Relaxed structures: YZr5In6

Films of YZr5In6 with (001) faces were cut to different thicknesses. Each has the bulk's composition, and bare surfaces. Indices refer to the conventional cell of the ordered crystal (Immm). On the tetragonal axes of the simpler crystal in which Y and Zr aren't told apart, (001) is of the type {110}. The in-plane lattice was held at the bulk's, and all atoms relaxed.

YZr5In6 (Immm), relaxed in PBEsol:
{"group": "Immm", "cell": {"a": 4.477, "b": 8.759, "c": 13.354}, "sites": [["In", "4h", 0, 0.2463, 0.5], ["In", "8l", 0, 0.2519, 0.1681], ["Y", "2a", 0, 0, 0], ["Zr", "2d", 0, 0.5, 0], ["Zr", "4i", 0, 0, 0.3336], ["Zr", "4j", 0, 0.5, 0.329]]}

The (001) surface of YZr5In6 (Immm), 6.7 Å film, relaxed in r2SCAN:
12
Lattice="4.5204 0 0 0 8.88 0 0 0 17.5688" pbc="T T F"
In 2.26 2.216 6.419
In 2.26 6.664 6.419
Zr 0 4.44 6.513
Zr 0 0 6.656
Zr 2.26 0 8.784
In 0 2.213 8.784
Y 2.26 4.44 8.784
In 0 6.667 8.784
Zr 0 0 10.913
In 2.26 2.216 11.15
Zr 0 4.44 11.056
In 2.26 6.664 11.15

The (001) surface of YZr5In6 (Immm), 6.7 Å film, relaxed in PBEsol:
12
Lattice="4.4773 0 0 0 8.7591 0 0 0 17.5688" pbc="T T F"
In 2.239 2.179 6.443
In 2.239 6.58 6.443
Zr 0 4.38 6.571
Zr 0 0 6.696
Zr 2.239 0 8.784
In 0 2.186 8.784
Y 2.239 4.38 8.784
In 0 6.574 8.784
Zr 0 0 10.873
Zr 0 4.38 10.998
In 2.239 2.179 11.125
In 2.239 6.58 11.125

The (001) surface of YZr5In6 (Immm), 13.4 Å film, relaxed in r2SCAN:
24
Lattice="4.5204 0 0 0 8.88 0 0 0 24.2461" pbc="T T F"
In 2.26 2.209 6.369
In 2.26 6.671 6.369
Zr 0 4.44 6.461
Zr 0 0 6.602
In 0 2.199 8.705
In 0 6.681 8.705
Zr 2.26 0 8.795
Y 2.26 4.44 8.778
Zr 0 0 11.004
In 2.26 2.205 11.011
In 2.26 6.675 11.011
Zr 0 4.44 11.081
Zr 2.26 0 13.165
In 0 2.235 13.235
Zr 2.26 4.44 13.242
In 0 6.645 13.235
Y 0 0 15.468
In 2.26 2.241 15.541
Zr 0 4.44 15.451
In 2.26 6.639 15.541
Zr 2.26 4.44 17.644
Zr 2.26 0 17.785
In 0 2.231 17.877
In 0 6.649 17.877

The (001) surface of YZr5In6 (Immm), 13.4 Å film, relaxed in PBEsol:
24
Lattice="4.4773 0 0 0 8.7591 0 0 0 24.2461" pbc="T T F"
In 2.239 2.174 6.432
In 2.239 6.585 6.432
Zr 0 4.38 6.541
Zr 0 0 6.671
Zr 2.239 0 8.833
In 0 2.17 8.751
Y 2.239 4.38 8.808
In 0 6.589 8.751
Zr 0 0 11.017
In 2.239 2.175 11.026
In 2.239 6.584 11.026
Zr 0 4.38 11.078
Zr 2.239 0 13.168
In 0 2.205 13.22
Zr 2.239 4.38 13.229
In 0 6.554 13.22
Y 0 0 15.438
Zr 0 4.38 15.413
In 2.239 2.209 15.495
In 2.239 6.55 15.495
Zr 2.239 4.38 17.575
Zr 2.239 0 17.705
In 0 2.205 17.814
In 0 6.554 17.814

The (001) surface of YZr5In6 (Immm), 20.0 Å film, relaxed in r2SCAN:
36
Lattice="4.5204 0 0 0 8.88 0 0 0 30.9234" pbc="T T F"
In 2.26 2.211 6.344
In 2.26 6.669 6.344
Zr 0 4.44 6.434
Zr 0 0 6.579
In 0 2.199 8.669
Y 2.26 4.44 8.741
In 0 6.681 8.669
Zr 2.26 0 8.764
Zr 0 0 10.964
In 2.26 2.21 10.985
Zr 0 4.44 11.04
In 2.26 6.67 10.985
Zr 2.26 0 13.129
In 0 2.236 13.199
Zr 2.26 4.44 13.22
In 0 6.644 13.199
Y 0 0 15.462
In 2.26 2.249 15.462
Zr 0 4.44 15.462
In 2.26 6.631 15.462
In 0 2.236 17.724
Zr 2.26 4.44 17.703
In 0 6.644 17.724
Zr 2.26 0 17.795
In 2.26 2.21 19.938
Zr 0 4.44 19.884
In 2.26 6.67 19.938
Zr 0 0 19.959
Zr 2.26 0 22.159
Y 2.26 4.44 22.183
In 0 2.199 22.255
In 0 6.681 22.255
Zr 0 0 24.344
Zr 0 4.44 24.489
In 2.26 2.211 24.58
In 2.26 6.669 24.58

The (001) surface of YZr5In6 (Immm), 20.0 Å film, relaxed in PBEsol:
36
Lattice="4.4773 0 0 0 8.7591 0 0 0 30.9234" pbc="T T F"
In 2.239 2.176 6.438
In 2.239 6.583 6.438
Zr 0 4.38 6.546
Zr 0 0 6.682
Zr 2.239 0 8.837
In 0 2.171 8.75
Y 2.239 4.38 8.807
In 0 6.589 8.75
Zr 0 0 11.011
In 2.239 2.179 11.034
In 2.239 6.58 11.034
Zr 0 4.38 11.067
Zr 2.239 0 13.165
In 0 2.207 13.221
Zr 2.239 4.38 13.238
In 0 6.552 13.221
Y 0 0 15.462
In 2.239 2.22 15.462
Zr 0 4.38 15.462
In 2.239 6.539 15.462
In 0 2.207 17.703
Zr 2.239 4.38 17.685
In 0 6.552 17.703
Zr 2.239 0 17.759
Zr 0 0 19.913
In 2.239 2.179 19.889
Zr 0 4.38 19.856
In 2.239 6.58 19.889
Zr 2.239 0 22.086
Y 2.239 4.38 22.117
In 0 2.171 22.173
In 0 6.589 22.173
Zr 0 0 24.242
Zr 0 4.38 24.377
In 2.239 2.176 24.485
In 2.239 6.583 24.485
